Y3Pd3CdIn2 (Amm2)

This crystal was modelled from YPdZn (P-62m) by replacing 33.3% of the Zn by Cd in an ordered pattern, then replacing Zn by In.

r2SCAN: meta-GGA DFT (VASP), gave the structure
PBEsol: plane-wave DFT (GPAW), relaxed for itself
PET-OMat-S: machine-learned potential, relaxed for itself

Computing times, on virtual CPUs of a shared AMD EPYC server
Method | k-points | One run
r2SCAN (VASP) | 5×5×8 | not given
r2SCAN (GPAW) | 5×5×8 | 5.3 min on 8 CPUs
PBEsol (GPAW) | 5×5×8 | 1.8 min on 6 CPUs
PET-OMat-S | n/a | under 1 s on 1 CPU
One run is the wall time to compute the 9-atom cell from scratch, at fixed geometry with those k-points, plus any analysis of its bands, orbitals and charges, which differs between methods.

The density of states is a broadened average over interpolated bands, and can be 20% or more from the value at the Fermi level itself.

The crystal is orthorhombic, Amm2 (No. 38), with a = 3.863 Å, b = 13.199 Å, c = 7.688 Å. Its sites are Cd 2b (1/2, 0, 0.740); In 4e (1/2, 0.1279, 0.130); Y 2a (0, 0, 0.408), 4d (0, 0.2971, 0.297); Pd 2a (0, 0, 0.002), 4e (1/2, 0.1683, 0.498).

Formation energy (eV/atom): r2SCAN gives −0.861, PBEsol gives −0.819, PET-OMat-S gives −0.796
Volume per atom (Å³): r2SCAN gives 21.78, PBEsol gives 21.01, PET-OMat-S gives 22.08
Bulk modulus (GPa): PET-OMat-S gives 81
Density of states at E_F (states/eV per atom): r2SCAN gives 0.61, PBEsol gives 0.64

It has no band gap in r2SCAN.

At 0 K, PET-OMat-S finds no imaginary vibration in a supercell of 18 atoms.